Orthorhombic In5AlSb6 from first principles

In5AlSb6 was modelled from In5GaSb6 (C222; itself made from InSb by substitution) by replacing Ga by Al.

How was it computed?
r2SCAN: meta-GGA DFT (VASP), gave the structure
HSE06: hybrid DFT (VASP), at the r2SCAN geometry
PBEsol: plane-wave DFT (VASP), relaxed for itself
PET-MAD-S 1.6: machine-learned potential, relaxed for itself

Computing times, on virtual CPUs of a shared Intel Xeon server
Method | k-points | One run
r2SCAN (VASP) | 5×5×5 | 5 min on 12 CPUs
PBEsol (VASP) | 5×5×5 | 3.3 min on 4 CPUs
HSE06 (VASP) | 3×3×3 | 22 min on 16 CPUs
PET-MAD-S 1.6 | n/a | under 1 s on 1 CPU
One run is the wall time to compute the 12-atom cell from scratch, at fixed geometry with those k-points, plus any analysis of its bands, orbitals and charges, which differs between methods.

Spin-orbit coupling is left out of the properties listed below, though the crystal holds Sb.

Where are the atoms?
Orthorhombic, C222 (No. 21), with a = 6.490 Å, b = 19.465 Å, c = 6.491 Å
Al 2b (0, 1/2, 0)
In 4g (0, 0.1660, 0), 4h (0, 0.3360, 1/2), 2d (0, 0, 1/2)
Sb 8l (0.259, 0.0797, 0.239), 4k (1/4, 1/4, 0.746)

Al has 4 Sb at 2.70 Å; In has 4 Sb at 2.83 to 2.84 Å.

What does the calculation predict?
Property | Method and value
Band gap (eV) | r2SCAN gives 0.33, HSE06 gives 0.55, PBEsol gives 0.00
Formation energy (eV/atom) | r2SCAN gives −0.245, PBEsol gives −0.080, PET-MAD-S 1.6 gives −0.239
Volume per atom (Å³) | r2SCAN gives 34.16, PBEsol gives 33.67, PET-MAD-S 1.6 gives 34.00
Bulk modulus (GPa) | PET-MAD-S 1.6 gives 44
Harmonic-mean electron mass (m_e) | r2SCAN gives 0.022
Harmonic-mean hole mass (m_e) | r2SCAN gives 0.06

In r2SCAN the gap is direct; the valence edge is mainly Sb p; the conduction edge is mainly In s and Sb s.

What is known of its stability?
At 0 K, PET-MAD-S 1.6 finds no imaginary vibration in a supercell of 24 atoms.